Relaxed structures: Mn3N2

In Mn3N2, one Mn atom in 24 (14-fold site) was replaced by Y, Rh or Lu. All runs used one cell of 40 atoms, in which the atoms and the lattice relaxed.

Mn3N2 (P4/mmm), spin-polarized, relaxed in PBEsol:
{"group": "P4/mmm", "cell": {"a": 2.813, "c": 11.575}, "sites": [["Mn", "1b", 0, 0, 0.5], ["Mn", "1c", 0.5, 0.5, 0], ["Mn", "2g", 0, 0, 0.158], ["Mn", "2h", 0.5, 0.5, 0.3421], ["N", "2g", 0, 0, 0.3369], ["N", "2h", 0.5, 0.5, 0.1631]]}

Y substituting for Mn (14-fold site) in Mn3N2 (P4/mmm), 1 in 24, spin-polarized, relaxed in PBEsol:
{"group": "I4/mmm", "cell": {"a": 5.661, "c": 24.066}, "sites": [["Mn", "2b", 0, 0, 0.5], ["Mn", "4c", 0, 0.5, 0], ["Mn", "4e", 0, 0, 0.1698], ["Mn", "4e", 0, 0, 0.3307], ["Mn", "8f", 0.25, 0.25, 0.25], ["Mn", "8g", 0, 0.5, 0.1659], ["Mn", "16m", 0.2442, 0.2442, 0.4095], ["N", "4e", 0, 0, 0.0907], ["N", "4e", 0, 0, 0.42], ["N", "8g", 0, 0.5, 0.0801], ["N", "16m", 0.2488, 0.2488, 0.3277], ["Y", "2a", 0, 0, 0]]}

Y substituting for Mn (14-fold site) in Mn3N2 (P4/mmm), 1 in 24, spin-polarized, relaxed in r2SCAN (doubtful):
{"group": "I4/mmm", "cell": {"a": 5.947, "c": 24.648}, "sites": [["Mn", "2b", 0, 0, 0.5], ["Mn", "4c", 0, 0.5, 0], ["Mn", "4e", 0, 0, 0.1698], ["Mn", "4e", 0, 0, 0.3309], ["Mn", "8f", 0.25, 0.25, 0.25], ["Mn", "8g", 0, 0.5, 0.1671], ["Mn", "16m", 0.2465, 0.2465, 0.412], ["N", "4e", 0, 0, 0.089], ["N", "4e", 0, 0, 0.4189], ["N", "8g", 0, 0.5, 0.0804], ["N", "16m", 0.2474, 0.2474, 0.3284], ["Y", "2a", 0, 0, 0]]}

Rh substituting for Mn (14-fold site) in Mn3N2 (P4/mmm), 1 in 24, spin-polarized, relaxed in PBEsol:
{"group": "I4/mmm", "cell": {"a": 5.642, "c": 23.366}, "sites": [["Mn", "2b", 0, 0, 0.5], ["Mn", "4c", 0, 0.5, 0], ["Mn", "4e", 0, 0, 0.1727], ["Mn", "4e", 0, 0, 0.329], ["Mn", "8f", 0.25, 0.25, 0.25], ["Mn", "8g", 0, 0.5, 0.1702], ["Mn", "16m", 0.2497, 0.2497, 0.0813], ["N", "4e", 0, 0, 0.0853], ["N", "4e", 0, 0, 0.4184], ["N", "8g", 0, 0.5, 0.0812], ["N", "16m", 0.2498, 0.2498, 0.3307], ["Rh", "2a", 0, 0, 0]]}

Rh substituting for Mn (14-fold site) in Mn3N2 (P4/mmm), 1 in 24, spin-polarized, relaxed in r2SCAN (doubtful):
{"group": "I4/mmm", "cell": {"a": 5.89, "c": 24.254}, "sites": [["Mn", "2b", 0, 0, 0.5], ["Mn", "4c", 0, 0.5, 0], ["Mn", "4e", 0, 0, 0.1688], ["Mn", "4e", 0, 0, 0.3328], ["Mn", "8f", 0.25, 0.25, 0.25], ["Mn", "8g", 0, 0.5, 0.1668], ["Mn", "16m", 0.2487, 0.2487, 0.0831], ["N", "4e", 0, 0, 0.0832], ["N", "4e", 0, 0, 0.4199], ["N", "8g", 0, 0.5, 0.0801], ["N", "16m", 0.2492, 0.2492, 0.33], ["Rh", "2a", 0, 0, 0]]}

Lu substituting for Mn (14-fold site) in Mn3N2 (P4/mmm), 1 in 24, spin-polarized, relaxed in PBEsol:
{"group": "I4/mmm", "cell": {"a": 5.664, "c": 23.909}, "sites": [["Lu", "2a", 0, 0, 0], ["Mn", "2b", 0, 0, 0.5], ["Mn", "4c", 0, 0.5, 0], ["Mn", "4e", 0, 0, 0.1691], ["Mn", "4e", 0, 0, 0.3309], ["Mn", "8f", 0.25, 0.25, 0.25], ["Mn", "8g", 0, 0.5, 0.1661], ["Mn", "16m", 0.245, 0.245, 0.4108], ["N", "4e", 0, 0, 0.0892], ["N", "4e", 0, 0, 0.4198], ["N", "8g", 0, 0.5, 0.0802], ["N", "16m", 0.2491, 0.2491, 0.3282]]}

Lu substituting for Mn (14-fold site) in Mn3N2 (P4/mmm), 1 in 24, spin-polarized, relaxed in r2SCAN (doubtful):
{"group": "I4/mmm", "cell": {"a": 5.94, "c": 24.551}, "sites": [["Lu", "2a", 0, 0, 0], ["Mn", "2b", 0, 0, 0.5], ["Mn", "4c", 0, 0.5, 0], ["Mn", "4e", 0, 0, 0.1689], ["Mn", "4e", 0, 0, 0.3313], ["Mn", "8f", 0.25, 0.25, 0.25], ["Mn", "8g", 0, 0.5, 0.167], ["Mn", "16m", 0.247, 0.247, 0.413], ["N", "4e", 0, 0, 0.0874], ["N", "4e", 0, 0, 0.4191], ["N", "8g", 0, 0.5, 0.0805], ["N", "16m", 0.2478, 0.2478, 0.3288]]}
